Orthorhombic Cr2TiHf2N5 from first principles

The starting structure is that of HfN (Fm-3m), with 2/5 of the Hf replaced by Cr and 1/5 of the Hf replaced by Ti in one ordered arrangement.

r2SCAN: meta-GGA DFT (VASP), gave the structure
PBEsol: plane-wave DFT (VASP), relaxed for itself
SevenNet-0: machine-learned potential, relaxed for itself

Computing times, on virtual CPUs of a shared Intel Xeon server
Method | k-points | One run
r2SCAN (VASP) | 11×11×11 | not given
r2SCAN (GPAW) | 11×11×11 | 2.3 h on 8 CPUs
PBEsol (VASP) | 11×11×11 | not given
v2-sregTM (VASP) | 11×11×11 | not given
SevenNet-0 | n/a | under 1 s on 1 CPU
PBEsol+DMFT (w2dynamics) | 12×12×12 | not given
One run is the wall time to compute the 10-atom cell from scratch, at fixed geometry with those k-points, plus any analysis of its bands, orbitals and charges, which differs between methods. DMFT's k-points and times are for primitive cells, which can have fewer atoms, and one run covers its bands and all the iterations of its loop.

r2SCAN tends to overstate a metal's moments. The density of states is a broadened average over interpolated bands, and can be 20% or more from the value at the Fermi level itself. The spins were started parallel, and another order may lie lower.

The crystal is orthorhombic (Imm2). Its primitive cell in POSCAR format:
Cr2TiHf2N5
1.0
-3.0861 0 0
0 4.3831 0
1.5431 -2.1915 -7.5598
N Ti Cr Hf
5 1 2 2
Direct
0.7932 0.2932 0.5865
0.6057 0.1057 0.2115
0.397 0.897 0.794
0.2039 0.7039 0.4079
0.0017 0.5017 0.0034
0.6059 0.6059 0.2119
0.7941 0.7941 0.5882
0.1995 0.1995 0.399
0.0049 0.0049 0.0098
0.3939 0.3939 0.7879

At 0 K, SevenNet-0 finds it unstable, with imaginary vibration in a supercell of 80 atoms (down to 60i cm⁻¹).

Formation energy (eV/atom): r2SCAN gives −1.492, PBEsol gives −1.395, SevenNet-0 gives −1.225
Spin moment per atom (μB): r2SCAN gives 0.49, PBEsol gives 0.36
Volume per atom (Å³): r2SCAN gives 10.23, PBEsol gives 9.85, SevenNet-0 gives 10.27
Bulk modulus (GPa): SevenNet-0 gives 243
Density of states within 0.4 eV of E_F (states/eV per atom): r2SCAN gives 0.35, PBEsol gives 0.37

It has no band gap in r2SCAN, and the states at the Fermi level are mainly Cr d, Ti d and Hf d. Dynamical mean-field theory (PBEsol+DMFT in w2dynamics; U = 5.7 eV and J = 0.7 eV on Cr d; U = 4.6 eV and J = 0.57 eV on Ti d; a static U of 6 eV on N p) describes the paramagnet at 600 K. Such results depend on U and J, and some true Mott insulators stay metals. The paramagnet is a bad metal, in which d electrons of Cr scatter too strongly to form quasiparticles, so it has no mass enhancement. It has unscreened d moments of up to 2.5 μB.